Relaxed structures: Mg4GeSiO8

In Mg4GeSiO8, every Mg atom was replaced by Zn or Sn. Each began in the structure of Mg4GeSiO8, and the atoms and the lattice relaxed within its symmetry.

Zn4GeSiO8 (P3m1), relaxed in r2SCAN (VASP):
{"group": "P3m1", "cell": {"a": 5.992, "c": 4.933}, "sites": [["Ge", "1c", "2/3", "1/3", 0.9383], ["O", "1a", 0, 0, 0.7423], ["O", "1c", "2/3", "1/3", 0.2901], ["O", "3d", 0.145, 0.29, 0.2141], ["O", "3d", 0.5136, 0.0272, 0.7715], ["Si", "1a", 0, 0, 0.073], ["Zn", "1b", "1/3", "2/3", 0.9885], ["Zn", "3d", 0.3282, 0.1641, 0.5037]]}

Zn4GeSiO8 (P3m1), relaxed in PBE (GPAW):
{"group": "P3m1", "cell": {"a": 6.085, "c": 4.984}, "sites": [["Ge", "1c", "2/3", "1/3", 0.9377], ["O", "1a", 0, 0, 0.7415], ["O", "1c", "2/3", "1/3", 0.2926], ["O", "3d", 0.1449, 0.2898, 0.2155], ["O", "3d", 0.5135, 0.027, 0.7705], ["Si", "1a", 0, 0, 0.0741], ["Zn", "1b", "1/3", "2/3", 0.9862], ["Zn", "3d", 0.3281, 0.1641, 0.5033]]}

Sn4GeSiO8 (P3m1), unstable to distortion according to a learned potential, relaxed in r2SCAN (VASP):
{"group": "P3m1", "cell": {"a": 6.799, "c": 5.66}, "sites": [["Ge", "1c", "2/3", "1/3", 0.9372], ["O", "1a", 0, 0, 0.783], ["O", "1c", "2/3", "1/3", 0.2475], ["O", "3d", 0.1302, 0.2604, 0.1832], ["O", "3d", 0.5292, 0.0584, 0.7984], ["Si", "1a", 0, 0, 0.0702], ["Sn", "1b", "1/3", "2/3", 0.004], ["Sn", "3d", 0.3273, 0.1637, 0.5044]]}

Sn4GeSiO8 (P3m1), unstable to distortion according to a learned potential, relaxed in PBE (GPAW):
{"group": "P3m1", "cell": {"a": 6.898, "c": 5.689}, "sites": [["Ge", "1c", "2/3", "1/3", 0.9342], ["O", "1a", 0, 0, 0.7827], ["O", "1c", "2/3", "1/3", 0.2488], ["O", "3d", 0.1301, 0.2603, 0.1884], ["O", "3d", 0.5283, 0.0567, 0.7967], ["Si", "1a", 0, 0, 0.0726], ["Sn", "1b", "1/3", "2/3", 0.9993], ["Sn", "3d", 0.3275, 0.1637, 0.5023]]}
